Relaxed structures: FeSn2

In FeSn2, one Sn atom in 24 (site 2 of 2) was replaced by Si, Mn or Cd. All runs used one cell of 36 atoms, in which the atoms and the lattice relaxed.

Si substituting for Sn (site 2 of 2) in FeSn2 (Fmmm), 1 in 24, spin-polarized, relaxed in PBEsol:
{"group": "Amm2", "cell": {"a": 9.044, "b": 15.681, "c": 9.082}, "sites": [["Fe", "8f", 0.2504, 0.0836, 0.334], ["Fe", "8f", 0.2507, 0.2498, 0.8329], ["Fe", "8f", 0.259, 0.0799, 0.8301], ["Si", "2b", 0.5, 0, 0.7525], ["Sn", "2a", 0, 0, 0.2459], ["Sn", "2a", 0, 0, 0.9192], ["Sn", "2b", 0.5, 0, 0.4364], ["Sn", "4c", 0.1643, 0, 0.5831], ["Sn", "4c", 0.3388, 0, 0.085], ["Sn", "4d", 0, 0.1664, 0.7455], ["Sn", "4d", 0, 0.1669, 0.4204], ["Sn", "4e", 0.5, 0.164, 0.9175], ["Sn", "4e", 0.5, 0.1658, 0.2463], ["Sn", "8f", 0.164, 0.1666, 0.0818], ["Sn", "8f", 0.3389, 0.1665, 0.5837]]}

Mn substituting for Sn (site 2 of 2) in FeSn2 (Fmmm), 1 in 24, spin-polarized, relaxed in PBEsol:
36
Lattice="-6.4462 -6.4466 0 -3.2041 3.2043 7.8194 -3.2041 3.2043 -7.8194" pbc="T T T"
Fe -6.409 -0.01 -6.535
Fe -3.211 3.189 -6.511
Mn -7.583 -2.087 -5.213
Sn -5.392 2.135 -5.213
Fe -6.409 -0.01 -3.89
Fe -3.211 3.189 -3.915
Sn -8.554 -1.119 -2.687
Sn -7.481 -4.245 -2.65
Sn -5.413 -2.189 -2.637
Sn -4.252 1.032 -2.606
Sn -7.465 2.141 -2.6
Sn -5.359 4.245 -2.594
Fe -6.43 -0.018 -1.296
Fe -3.207 3.208 -1.283
Sn -7.464 -2.202 0.009
Sn -4.261 -1.064 -0.007
Sn -10.685 -1.041 0.043
Sn -8.617 1.016 0.03
Sn -2.155 1.041 -0.013
Sn -5.378 2.154 0.009
Sn -7.456 4.236 -0.001
Sn -5.35 -4.323 0.081
Fe -6.42 -0.028 1.308
Fe -3.19 3.191 1.307
Sn -7.443 -4.305 2.606
Sn -5.364 -2.222 2.606
Sn -8.665 -1.006 2.606
Sn -4.253 1.03 2.606
Sn -7.525 2.124 2.606
Sn -5.348 4.29 2.606
Fe -6.42 -0.028 3.905
Fe -3.19 3.191 3.906
Sn -7.464 -2.202 5.204
Sn -5.378 2.154 5.204
Fe -6.43 -0.018 6.509
Fe -3.207 3.208 6.496

Cd substituting for Sn (site 2 of 2) in FeSn2 (Fmmm), 1 in 24, spin-polarized, relaxed in PBEsol:
{"group": "Amm2", "cell": {"a": 9.14, "b": 15.677, "c": 9.106}, "sites": [["Cd", "2b", 0.5, 0, 0.7495], ["Fe", "8f", 0.2451, 0.0851, 0.8348], ["Fe", "8f", 0.2494, 0.083, 0.3322], ["Fe", "8f", 0.2498, 0.2493, 0.3338], ["Sn", "2a", 0, 0, 0.2459], ["Sn", "2a", 0, 0, 0.9216], ["Sn", "2b", 0.5, 0, 0.4185], ["Sn", "4c", 0.1663, 0, 0.5858], ["Sn", "4c", 0.3374, 0, 0.08], ["Sn", "4d", 0, 0.1661, 0.4213], ["Sn", "4d", 0, 0.1669, 0.7462], ["Sn", "4e", 0.5, 0.1639, 0.9173], ["Sn", "4e", 0.5, 0.1671, 0.2442], ["Sn", "8f", 0.1624, 0.1673, 0.0838], ["Sn", "8f", 0.3389, 0.1652, 0.5841]]}
